Computed properties of MgTiZn6 (P4/mmm)

The starting structure is a calculated one from the Alexandria database (agm005734956).

How was it computed?
The geometry is from r2SCAN (our DFT code, 500 eV cutoff) under symmetry constraints. Values from PBEsol (our DFT code) follow a separate relaxation.

Computing times, on virtual CPUs of a shared AMD EPYC server
Method | k-points | One run
r2SCAN (our DFT code) | 10×10×5 | 52 s on 1 CPU
r2SCAN (GPAW) | 10×10×5 | not given
PBEsol (our DFT code) | 10×10×5 | 31 s on 1 CPU
rSCAN (GPAW) | 10×10×5 | not given
MS-B86bl (VASP) | 10×10×5 | not given
HSE06 (our DFT code) | 8×8×4 | 70 s on 4 CPUs
One run is the wall time to compute the 8-atom cell from scratch, at fixed geometry with those k-points, plus any analysis of its bands, orbitals and charges, which differs between methods.

The resistivity is only the part that phonons cause in a perfect, ordered crystal, by the Boltzmann equation with harmonic phonons and no thermal expansion. In tests, half of 74 compounds measured 1.1 to 2 times r2SCAN's value, or 1.2 to 2.1 times PBEsol's, in part from their defects. A quarter measured more, carbides often several times as much, and a few about a third less than was computed. The mean over directions is the inverse of the mean conductivity, and is near a polycrystal's value.

Where are the atoms?
{"space_group": "P4/mmm (No. 123)", "abc_angstrom": [3.966, 3.966, 7.695], "angles": [90, 90, 90], "sites": [["Mg", "1a", 0, 0, 0], ["Ti", "1b", 0, 0, 0.5], ["Zn", "1c", 0.5, 0.5, 0], ["Zn", "1d", 0.5, 0.5, 0.5], ["Zn", "4i", 0, 0.5, 0.2562]]}

What does the calculation predict?
Property | Method and value
Formation energy (eV/atom) | r2SCAN gives −0.105, PBEsol gives −0.102
Volume per atom (Å³) | r2SCAN gives 15.13, PBEsol gives 14.90
Resistivity from phonons at 300 K (mean over directions), in μΩ cm | PBEsol gives 22.9
Bulk modulus (GPa) | PBEsol gives 89

It has no band gap in r2SCAN, and the states at the Fermi level are mainly Ti d and Zn p. It has none in HSE06 either. Local-orbital optB88-vdW in the program CP2K has no result, as it failed a test of convergence.

What is known of its stability?
At 0 K, PBEsol finds no imaginary vibration in a supercell of 144 atoms.